LiWCl6 (Fm-3m)

LiWCl6 was modelled from LiWF6 (P-1) by replacing F by Cl.

We optimised the atoms and lattice with plane-wave r2SCAN in our DFT code, keeping the symmetry. For comparison we relaxed it with the hybrid HSE06 (our DFT code), PBEsol (our DFT code) and the machine-learned potential PET-MAD-S 1.6.

Computing times, on virtual CPUs of a shared AMD EPYC server
Method | k-points | One run
r2SCAN (our DFT code) | 7×7×7 | 38 s on 1 CPU
PBEsol (our DFT code) | 7×7×7 | 17 s on 1 CPU
HSE06 (our DFT code) | 6×6×6 | 36 s on 6 CPUs
PET-MAD-S 1.6 | n/a | under 1 s on 1 CPU
One run is the wall time to compute the 8-atom cell from scratch, at fixed geometry with those k-points, plus any analysis of its bands, orbitals and charges, which differs between methods.

A machine-learned potential finds that this structure, once disturbed, distorts and gains at least 40 meV per atom. HSE06 tends to make a metal's bands too wide and its moments too large, so a GGA is often nearer to measurement. The density of states is a broadened average over interpolated bands, and can be 20% or more from the value at the Fermi level itself.

Cubic, Fm-3m (No. 225), with a = 9.764 Å
Li 4a (0, 0, 0)
Cl 24e (0, 0, 0.262)
W 4b (0, 0, 1/2)

Property | r2SCAN | HSE06 | PBEsol | PET-MAD-S 1.6
Formation energy (eV/atom) | −1.185 | −1.007 | −1.063 | −1.196
Volume per atom (Å³) | 29.09 | 29.43 | 28.30 | 29.25
Bulk modulus (GPa) | n/a | n/a | 17 | 16
Density of states at E_F (states/eV per atom) | 1.06 | 0.98 | 0.97 | n/a
Shear modulus (GPa) | n/a | n/a | 7 | 7
Debye temperature from elasticity (K) | n/a | n/a | 171 | 168
Highest phonon at Γ (cm⁻¹) | 395 | 424 | 393 | 387

It has no band gap in r2SCAN, and the states at the Fermi level are mainly W d and Cl p. It has none in HSE06 either. The hybrid sX-LDA in the program VASP has no result, as it failed a test of convergence. The hybrid HSE06 in the program VASP has no result, as it failed a test of convergence.

At 0 K, r2SCAN finds it unstable, with imaginary vibration at the zone centre (down to 45i cm⁻¹).